Relaxed structures: TiSnS4

In TiSnS4, one Ti atom in 4 was replaced by V or Ta. All runs used one cell of 24 atoms, in which the atoms and the lattice relaxed.

V substituting for Ti in TiSnS4 (P3m1), 1 in 4, spin-polarized, relaxed in PBE+D3(BJ) (VASP):
{"group": "P3m1", "cell": {"a": 7.036, "c": 11.452}, "sites": [["S", "1a", 0, 0, 0.7561], ["S", "1b", "1/3", "2/3", 0.246], ["S", "1c", "2/3", "1/3", 0.0089], ["S", "1c", "2/3", "1/3", 0.4886], ["S", "3d", 0.1626, 0.3252, 0.0096], ["S", "3d", 0.1666, 0.3332, 0.4889], ["S", "3d", 0.33, 0.165, 0.2453], ["S", "3d", 0.5001, 0.0001, 0.7559], ["Sn", "1b", "1/3", "2/3", 0.6226], ["Sn", "3d", 0.3333, 0.1666, 0.6226], ["Ti", "3d", 0.0066, 0.5033, 0.123], ["V", "1a", 0, 0, 0.1419]]}

Ta substituting for Ti in TiSnS4 (P3m1), 1 in 4, spin-polarized, relaxed in PBE+D3(BJ) (VASP):
{"group": "P3m1", "cell": {"a": 7.04, "c": 11.565}, "sites": [["S", "1a", 0, 0, 0.7552], ["S", "1b", "1/3", "2/3", 0.2449], ["S", "1c", "2/3", "1/3", 0.0087], ["S", "1c", "2/3", "1/3", 0.491], ["S", "3d", 0.1667, 0.3335, 0.4909], ["S", "3d", 0.1669, 0.3339, 0.0056], ["S", "3d", 0.3338, 0.1669, 0.2481], ["S", "3d", 0.5001, 0.0001, 0.7553], ["Sn", "1b", "1/3", "2/3", 0.6233], ["Sn", "3d", 0.3333, 0.1666, 0.6232], ["Ta", "1a", 0, 0, 0.127], ["Ti", "3d", 0, 0.5, 0.127]]}
